Relaxed structures: LaIrSi3

In LaIrSi3, every La atom was replaced by Ca or Zr. Each began in the structure of LaIrSi3, and the atoms and the lattice relaxed within its symmetry.

ZrIrSi3 (I4mm), relaxed in PBE (Quantum ESPRESSO):
{"group": "I4mm", "cell": {"a": 4.095, "c": 9.681}, "sites": [["Ir", "2a", 0, 0, 0.6494], ["Si", "2a", 0, 0, 0.4134], ["Si", "4b", 0, 0.5, 0.2677], ["Zr", "2a", 0, 0, 0.9914]]}

ZrIrSi3 (I4mm), held on the lattice of LaIrSi3, relaxed in PBEsol (VASP):
{"group": "I4mm", "cell": {"a": 4.256, "c": 9.817}, "sites": [["Ir", "2a", 0, 0, 0.6544], ["Si", "2a", 0, 0, 0.4168], ["Si", "4b", 0, 0.5, 0.2656], ["Zr", "2a", 0, 0, 0.9871]]}

ZrIrSi3 (I4mm), held on the lattice of LaIrSi3, relaxed in PBE (Quantum ESPRESSO):
{"group": "I4mm", "cell": {"a": 4.3, "c": 9.892}, "sites": [["Ir", "2a", 0, 0, 0.6552], ["Si", "2a", 0, 0, 0.4172], ["Si", "4b", 0, 0.5, 0.2659], ["Zr", "2a", 0, 0, 0.9853]]}
